Relaxed structures: CoSeBr

In CoSeBr, one Se atom in 12 was replaced by P, S or Bi. All runs used one cell of 36 atoms, in which the atoms and the lattice relaxed.

CoSeBr (P-1), relaxed in r2SCAN+rVV10:
{"group": "P-1", "cell": {"a": 3.43, "b": 6.144, "c": 6.276, "alpha": 109.37, "beta": 90.04, "gamma": 90.01}, "sites": [["Br", "2i", 0.2497, 0.4976, 0.7637], ["Co", "2i", 0.25, 0.2412, 0.9983], ["Se", "2i", 0.2504, 0.9919, 0.2056]]}

CoSeBr (P-1), relaxed in rVV10:
{"group": "P-1", "cell": {"a": 3.495, "b": 6.267, "c": 6.283, "alpha": 110.56, "beta": 90.02, "gamma": 90.03}, "sites": [["Br", "2i", 0.2496, 0.7572, 0.4902], ["Co", "2i", 0.2501, 0.9973, 0.2392], ["Se", "2i", 0.2504, 0.2087, 0.9956]]}

P substituting for Se in CoSeBr (P-1), 1 in 12, spin-polarized, relaxed in r2SCAN+rVV10:
36
Lattice="2.7829 6.8487 5.628 6.1176 -6.8507 -0.7099 3.3366 6.8544 -6.3441" pbc="T T T"
Br 7.029 2.569 -5.379
Se 3.958 4.273 -5.202
Se 3.953 7.71 -5.199
Br 8.544 0.859 -2.407
Br 8.554 4.28 -2.421
Br 8.558 7.702 -2.427
Se 5.492 -0.846 -1.868
Se 5.495 2.583 -1.876
Se 5.502 9.401 -1.881
Br 2.419 0.859 -1.694
Br 2.427 4.288 -1.694
P 5.568 5.995 -1.545
Co 10.762 4.266 -1.266
Co 10.765 7.706 -1.273
Co 7.584 -0.85 -0.877
Co 7.594 2.569 -0.889
Co 7.619 5.994 -0.932
Co 7.603 9.42 -0.9
Co 4.632 -2.567 -0.555
Co 4.628 4.315 -0.578
Co 4.632 7.678 -0.579
Co 4.627 0.873 -0.548
Co 1.48 -0.86 -0.169
Co 1.477 2.572 -0.164
Br 9.776 2.603 0.291
Br 9.883 5.998 0.267
Se 6.723 -2.566 0.435
Se 6.722 0.867 0.433
Se 6.733 4.294 0.412
Se 6.741 7.7 0.409
Br 3.685 -0.861 0.979
Br 3.66 2.542 1.008
Br 3.666 5.998 0.984
Se 8.289 -0.869 3.758
Se 8.285 2.571 3.754
Br 5.204 4.276 3.927

P substituting for Se in CoSeBr (P-1), 1 in 12, spin-polarized, relaxed in rVV10:
36
Lattice="2.8699 6.9723 5.574 6.2574 -6.9787 -0.6722 3.3887 6.9881 -6.2695" pbc="T T T"
Br 7.138 2.624 -5.249
Se 4.008 4.361 -5.111
Se 4.005 7.863 -5.112
Br 8.77 0.874 -2.393
Br 8.766 4.363 -2.405
Br 8.772 7.844 -2.411
Se 5.637 2.628 -1.858
Se 5.64 9.579 -1.868
Se 5.63 -0.863 -1.843
Br 2.5 0.874 -1.709
Br 2.514 4.367 -1.714
P 5.705 6.107 -1.556
Co 11.013 4.346 -1.217
Co 11.018 7.852 -1.227
Co 7.767 6.107 -0.893
Co 7.765 9.601 -0.858
Co 7.749 -0.866 -0.829
Co 7.76 2.612 -0.845
Co 4.754 4.408 -0.578
Co 4.756 7.809 -0.581
Co 4.747 -2.613 -0.53
Co 4.742 0.891 -0.527
Co 1.502 2.621 -0.151
Co 1.502 -0.876 -0.15
Br 10.084 6.11 0.341
Br 9.974 2.653 0.365
Se 6.881 7.848 0.448
Se 6.866 -2.612 0.482
Se 6.864 0.883 0.476
Se 6.875 4.373 0.453
Br 3.738 -0.873 1.034
Br 3.73 6.112 1.024
Br 3.721 2.592 1.05
Se 8.513 -0.891 3.733
Se 8.51 2.614 3.727
Br 5.373 4.35 3.863

S substituting for Se in CoSeBr (P-1), 1 in 12, relaxed in r2SCAN+rVV10:
36
Lattice="2.7635 6.8384 5.6377 6.0865 -6.8404 -0.7137 3.3237 6.8434 -6.3583" pbc="T T T"
Br 7.003 2.567 -5.386
Se 3.932 4.281 -5.212
Se 3.933 7.702 -5.221
Br 8.511 0.845 -2.417
Br 8.473 4.276 -2.417
Br 8.47 7.688 -2.417
Se 5.473 -0.848 -1.877
Se 5.479 2.589 -1.871
Se 5.473 9.377 -1.876
Br 2.409 0.86 -1.706
Br 2.429 4.293 -1.704
S 5.495 5.984 -1.721
Co 10.693 4.264 -1.285
Co 10.692 7.695 -1.288
Co 7.562 -0.853 -0.879
Co 7.568 2.564 -0.879
Co 7.522 5.983 -0.872
Co 7.56 9.402 -0.88
Co 4.609 -2.561 -0.56
Co 4.612 0.868 -0.561
Co 4.639 7.646 -0.55
Co 4.641 4.323 -0.549
Co 1.469 -0.854 -0.176
Co 1.475 2.572 -0.177
Br 9.775 2.554 0.243
Br 9.757 5.981 0.237
Se 6.698 -2.564 0.432
Se 6.7 0.857 0.437
Se 6.717 4.265 0.463
Se 6.714 7.702 0.463
Br 3.67 -0.847 0.971
Br 3.68 2.579 0.958
Br 3.668 5.986 1.008
Se 8.227 -0.864 3.754
Se 8.231 2.567 3.756
Br 5.167 4.268 3.938

S substituting for Se in CoSeBr (P-1), 1 in 12, relaxed in rVV10:
36
Lattice="2.8447 6.9674 5.5895 6.2289 -6.9682 -0.6912 3.3855 6.9703 -6.2836" pbc="T T T"
Br 7.125 2.613 -5.27
Se 3.996 4.359 -5.126
Se 3.997 7.846 -5.133
Br 8.738 0.858 -2.413
Br 8.697 4.356 -2.412
Br 8.694 7.832 -2.41
Se 5.611 -0.863 -1.864
Se 5.62 2.64 -1.858
Se 5.614 9.55 -1.862
Br 2.488 0.878 -1.723
Br 2.512 4.376 -1.724
S 5.641 6.095 -1.698
Co 10.953 4.342 -1.249
Co 10.952 7.839 -1.25
Co 7.728 -0.868 -0.843
Co 7.736 2.611 -0.844
Co 7.686 6.095 -0.837
Co 7.727 9.577 -0.842
Co 4.725 -2.608 -0.549
Co 4.728 0.886 -0.549
Co 4.763 4.415 -0.541
Co 4.762 7.777 -0.541
Co 1.493 -0.87 -0.161
Co 1.499 2.621 -0.164
Br 9.98 2.6 0.308
Br 9.962 6.091 0.303
Se 6.842 -2.611 0.467
Se 6.844 0.873 0.471
Se 6.865 4.342 0.499
Se 6.861 7.846 0.501
Br 3.73 -0.862 1.014
Br 3.742 2.628 0.998
Br 3.723 6.096 1.054
Se 8.449 -0.879 3.719
Se 8.452 2.617 3.721
Br 5.328 4.351 3.872

Bi substituting for Se in CoSeBr (P-1), 1 in 12, spin-polarized, relaxed in r2SCAN+rVV10:
36
Lattice="2.7595 6.9155 5.6184 6.1478 -6.9054 -0.7596 3.3965 6.8999 -6.3495" pbc="T T T"
Br 7.118 2.581 -5.382
Se 4.048 4.293 -5.184
Se 4.048 7.742 -5.149
Br 8.529 0.895 -2.453
Br 8.664 4.317 -2.448
Br 8.678 7.8 -2.44
Bi 5.488 6.054 -2.139
Se 5.506 -0.874 -1.872
Se 5.499 2.535 -1.916
Se 5.535 9.567 -1.888
Br 2.425 0.854 -1.656
Br 2.36 4.264 -1.674
Co 10.84 4.337 -1.274
Co 10.85 7.771 -1.261
Co 7.756 6.055 -0.994
Co 7.618 -0.862 -0.928
Co 7.614 2.594 -0.939
Co 7.655 9.512 -0.923
Co 4.659 0.85 -0.55
Co 4.571 4.2 -0.628
Co 4.591 7.898 -0.617
Co 4.673 -2.601 -0.549
Co 1.503 -0.871 -0.139
Co 1.49 2.576 -0.113
Br 9.801 2.65 0.278
Se 6.723 4.361 0.28
Br 9.961 6.061 0.288
Se 6.744 7.748 0.291
Se 6.782 -2.583 0.417
Se 6.774 0.873 0.391
Br 3.737 6.049 0.847
Br 3.729 -0.888 0.985
Br 3.689 2.533 1.049
Se 8.305 -0.844 3.761
Se 8.298 2.591 3.762
Br 5.208 4.342 3.932

Bi substituting for Se in CoSeBr (P-1), 1 in 12, spin-polarized, relaxed in rVV10:
36
Lattice="2.8393 7.0394 5.5861 6.2787 -7.0351 -0.7247 3.4437 7.0339 -6.3009" pbc="T T T"
Br 7.223 2.633 -5.294
Se 4.095 4.382 -5.137
Se 4.091 7.895 -5.118
Br 8.745 0.916 -2.429
Br 8.84 4.407 -2.415
Br 8.85 7.926 -2.425
Bi 5.598 6.167 -2.181
Se 5.647 -0.887 -1.857
Se 5.641 2.592 -1.884
Se 5.653 9.738 -1.871
Br 2.509 0.869 -1.692
Br 2.46 4.351 -1.692
Co 11.066 4.422 -1.234
Co 11.079 7.914 -1.243
Co 7.78 -0.878 -0.877
Co 7.775 2.642 -0.872
Co 7.867 6.164 -0.916
Co 7.803 9.687 -0.888
Co 4.7 4.282 -0.597
Co 4.703 8.051 -0.592
Co 4.785 -2.653 -0.546
Co 4.772 0.865 -0.535
Co 1.521 -0.889 -0.149
Co 1.516 2.623 -0.117
Se 6.85 4.445 0.347
Se 6.865 7.895 0.341
Se 6.907 0.885 0.445
Br 9.987 2.707 0.371
Br 10.163 6.18 0.355
Se 6.916 -2.637 0.453
Br 3.813 6.164 0.899
Br 3.783 -0.91 1.01
Br 3.735 2.574 1.094
Se 8.503 -0.873 3.735
Se 8.508 2.63 3.732
Br 5.363 4.407 3.868
